Relaxed structures: ScInNb2O8

Shear strain was applied to ScInNb2O8 between [001] and [010]. The strain is the decrease of the right angle between them, in hundredths of a radian. Indices refer to the conventional cell of the ordered crystal (P2). Only the atoms relaxed in the strained cells.

ScInNb2O8 (P2), +1.5% shear strain between [001] and [010], relaxed in PBEsol (VASP):
12
Lattice="-0.0897 -0.0007 -4.8345 0.043 5.73 0 5.1095 0.0383 -0.0006" pbc="T T T"
Nb 2.506 4.705 -4.822
O 1.529 0.593 -3.801
O 4.117 5.155 -3.778
O 4.306 2.25 -3.577
O 1.694 3.561 -3.565
In 2.529 1.849 -2.426
Sc 5.087 3.973 -2.406
O 0.744 2.212 -1.268
O 3.378 3.561 -1.262
O 0.983 5.122 -1.05
O 3.501 0.593 -1.045
Nb 5.113 1.069 -0.013

ScInNb2O8 (P2), +3% shear strain between [001] and [010], relaxed in PBEsol (VASP):
12
Lattice="-0.0897 -0.0014 -4.8345 0.086 5.73 0 5.1095 0.0766 -0.0006" pbc="T T T"
Nb 2.547 4.721 -4.808
O 1.533 0.611 -3.806
O 4.156 5.19 -3.775
O 4.32 2.289 -3.582
O 1.718 3.58 -3.56
In 2.548 1.866 -2.435
Sc 5.11 4.014 -2.393
O 0.76 2.212 -1.272
O 3.404 3.579 -1.258
O 3.508 0.611 -1.05
O 1.025 5.126 -1.047
Nb 5.117 1.109 -0.025

ScInNb2O8 (P2), +4.5% shear strain between [001] and [010], relaxed in PBEsol (VASP):
12
Lattice="-0.0897 -0.002 -4.8345 0.1291 5.73 0 5.1095 0.1148 -0.0006" pbc="T T T"
Nb 2.587 4.736 -4.794
O 1.537 0.628 -3.811
O 4.195 5.226 -3.772
O 4.333 2.328 -3.587
O 1.742 3.598 -3.555
In 2.566 1.882 -2.443
Sc 5.132 4.057 -2.38
O 0.777 2.213 -1.277
O 3.431 3.596 -1.254
O 3.516 0.627 -1.057
O 1.067 5.13 -1.043
Nb 5.12 1.15 -0.038
